Tetragonal Cr3RuAg4B2 from first principles

The starting structure is that of Nb3Ru5B2 (P4/mbm), with Nb replaced by Cr, and the Ru on one of its sites replaced by Ag.

VASP relaxed the atoms and the lattice in PBE, with PBE PAW potentials (B, Cr_pv, Ru_pv, Ag), a 520 eV cutoff, Gaussian smearing of 0.1 eV and 3×3×8 k-points along the computed cell's own vectors. The spins are collinear and spin–orbit coupling is left out, so no moment has an orbital part. An atom's moment is the part within a sphere round it, so the atoms' moments needn't add up to the cell's. In a test, such moments on V to Ni lay typically 0.2 to 0.4 μB from measured ordered moments. In a test, a search of spin orders like the one below ended with antiparallel spins for three in four known antiferromagnets, and with parallel ones for seven in eight ferromagnets.

Computing times, on virtual CPUs of a shared server
Method | k-points | Work | Runs | Total CPU time
PBE (VASP) | 3×3×8 | 1 cell of 20 atoms, relaxed | 11 | 4.3 h
A total includes any relaxation, mostly from another method's geometry, and further runs for band edges, spin states, other properties or references, whose cells and meshes can differ.

A machine-learned potential finds that the relaxed structure, once disturbed, distorts and gains about 72 meV per atom or more. The PBE formation energy is against the pure elements, each relaxed by the same method, and has no fitted corrections. In a test on known compounds, such values lay typically 0.05 eV per atom from measured enthalpies, and over 0.18 in one case of ten.

The crystal is tetragonal, P4/mbm (No. 127), with a = 9.310 Å, c = 3.412 Å. These and the sites are of the conventional cell, and the computed one has 20 atoms.

Element | Site | Position | Spin moment in PBE (μB)
B | 4g | 0.4012, 0.0988, 0 | −0.04
Cr | 4g | 0.1611, 0.3389, 0 | 3.51
Cr | 2a | 0, 0, 0 | −3.56
Ru | 2c | 0, 1/2, 1/2 | 0.03
Ag | 8j | 0.2128, 0.0730, 1/2 | −0.01

Net spin moment of the 20-atom cell: PBE gives 7.60 μB
Formation energy: PBE gives 0.505 eV/atom
Volume: PBE gives 14.79 Å³ per atom

In PBE the state given has antiparallel spins that don't cancel, and no gap or one of under 0.1 eV. Its spins started with sizes of 3 μB on Cr. The crystal was first relaxed from a start with parallel spins, and two other patterns of signs were then tried at that geometry. The lower lay 124 meV per atom of Cr below the first state, so it was relaxed in its turn and is the one given. The first had parallel spins, with a net moment of 22.35 μB for this cell. An order that wasn't tried may lie lower. The relaxation kept the symmetry of the atoms and their starting spins. Any distortions of under 0.02 Å were then averaged out.

As the formation energy is positive, the crystal is unstable against its elements in this method.